RuNbSe4 (P-6m2)

This crystal was derived from FeNbSe4 (P-6m2; itself made from MoTe2 by substitution) by replacing Fe by Ru.

VASP relaxed the cell in rev-vdW-DF2, with PBE PAW potentials (Se, Nb_sv, Ru_pv), a 500 eV cutoff, Gaussian smearing of 0.1 eV.

Computing times, on virtual CPUs of a shared server
Method | k-points | One run
rev-vdW-DF2 (VASP) | 14×14×3 | not given
r2SCAN (GPAW) | 14×14×3 | 1.9 min on 8 CPUs
One run is the wall time to compute the 6-atom cell from scratch, at fixed geometry with those k-points, plus any analysis of its bands, orbitals and charges, which differs between methods.

A machine-learned potential finds that this structure, once disturbed, distorts and gains at least 23 meV per atom. The density of states is a broadened average over interpolated bands, and can be 20% or more from the value at the Fermi level itself.

Formation energy (eV/atom): rev-vdW-DF2 gives −0.508
Volume per atom (Å³): rev-vdW-DF2 gives 20.90
Density of states at E_F (states/eV per atom): rev-vdW-DF2 gives 0.81

It has no band gap in rev-vdW-DF2, and the states at the Fermi level are mainly Ru d, Nb d and Se p.

The crystal is hexagonal (P-6m2). Its primitive cell in extended XYZ format, in Å:
6
Lattice="-1.7213 2.9813 0 -1.7213 -2.9813 0 0 0 12.2164" pbc="T T T"
Ru -1.721 -0.994 6.108
Se 0 0 4.589
Se -1.721 -0.994 10.533
Se -1.721 -0.994 1.683
Se 0 0 7.628
Nb 0 0 0